Crystal record: NaYVO4 (I4mm)

This crystal was built from NaLuVO4 (I4mm; itself made from Eu2TiO4 by substitution) by replacing Lu by Y.

PBE: plane-wave DFT (VASP), gave the structure
PET-OMat-S: machine-learned potential, relaxed for itself

Computing times, on virtual CPUs of a shared server
Method | k-points | One run
PBE (VASP) | 10×10×10 | 2.4 min on 4 CPUs
PET-OMat-S | n/a | under 1 s on 1 CPU
One run is the wall time to compute the 7-atom cell from scratch, at fixed geometry with those k-points, plus any analysis of its bands, orbitals and charges, which differs between methods.

A machine-learned potential finds that this structure, once disturbed, distorts and gains at least 41 meV per atom. The density of states is a broadened average over interpolated bands, and can be 20% or more from the value at the Fermi level itself. PBE often misses the gap of magnetic compounds like this one. Bulk NaYVO4 was computed with parallel spins. At its relaxed geometry under PBE, one antiparallel start ends about 45 meV per magnetic atom higher, and no other order was tried.

The crystal is tetragonal (I4mm). Its primitive cell in JSON:
{"lattice_angstrom": [[0.0, -3.7457, 0.0], [-3.7457, 0.0, 0.0], [1.8728, -1.8728, -5.8801]], "species": ["O", "O", "O", "O", "Na", "V", "Y"], "fractional": [[0.1684, 0.8316, 0.6633], [0.8347, 0.1653, 0.3306], [0.4923, 0.0077, 0.0154], [0.9923, 0.5077, 0.0154], [0.6469, 0.3531, 0.7061], [0.0104, 0.9896, 0.9792], [0.355, 0.645, 0.29]]}

Formation energy (eV/atom): PBE gives −2.625
Spin moment per atom (μB): PBE gives 0.12
Volume per atom (Å³): PBE gives 11.79, PET-OMat-S gives 12.19
Density of states at E_F (states/eV per atom): PBE gives 0.51

It has no band gap in PBE, and the states at the Fermi level are mainly V d.

At 0 K, PET-OMat-S finds it unstable, with imaginary vibration at the zone centre (down to 83i cm⁻¹).